Computed properties of La2GdAg (I4/mmm)

This crystal was built from La2YAg (I4/mmm) by replacing Y by Gd.

The geometry is from PBEsol (420 eV cutoff) under symmetry constraints. Values from the machine-learned potential PET-OMat-S and r2SCAN follow a separate relaxation.

Computing times, on virtual CPUs of a shared Intel Xeon server
Method | k-points | One run
PBEsol | 7×7×7 | 45 s on 16 CPUs
r2SCAN | 7×7×7 | 1.7 min on 8 CPUs
PET-OMat-S | n/a | under 1 s on 1 CPU
One run is the wall time to compute the 8-atom cell from scratch, at fixed geometry with those k-points, plus any analysis of its bands, orbitals and charges, which differs between methods.

PBEsol: Without U the 4f levels lie too near the Fermi level. r2SCAN: Without U the 4f levels lie too near the Fermi level. Bulk La2GdAg was computed with parallel spins. At its relaxed geometry under PBEsol, one antiparallel start ends within 15 meV per magnetic atom, so the true order is left open.

The crystal is tetragonal (I4/mmm). Its primitive cell in JSON:
{"lattice_angstrom": [[0.0, -5.2067, 0.0], [-5.2067, 0.0, 0.0], [2.6034, -2.6034, -8.5576]], "species": ["Gd", "Gd", "Ag", "Ag", "La", "La", "La", "La"], "fractional": [[0.3522, 0.6478, 0.2955], [0.6478, 0.3522, 0.7045], [0.75, 0.75, 0.5], [0.25, 0.25, 0.5], [0.5, 0.0, 0.0], [0.0, 0.5, 0.0], [0.1407, 0.8593, 0.7187], [0.8593, 0.1407, 0.2813]]}

Property | Method and value
Formation energy (eV/atom) | PBEsol gives −0.119, PET-OMat-S gives −0.140, r2SCAN gives −0.099
Spin moment per atom (μB) | PBEsol gives 1.88, r2SCAN gives 2.12
Volume per atom (Å³) | PBEsol gives 29.00, PET-OMat-S gives 31.06, r2SCAN gives 31.17
Bulk modulus (GPa) | PET-OMat-S gives 34

It has no band gap in PBEsol, and the states at the Fermi level are mainly La d and Gd d.

At 0 K, PET-OMat-S finds no imaginary vibration in a supercell of 32 atoms.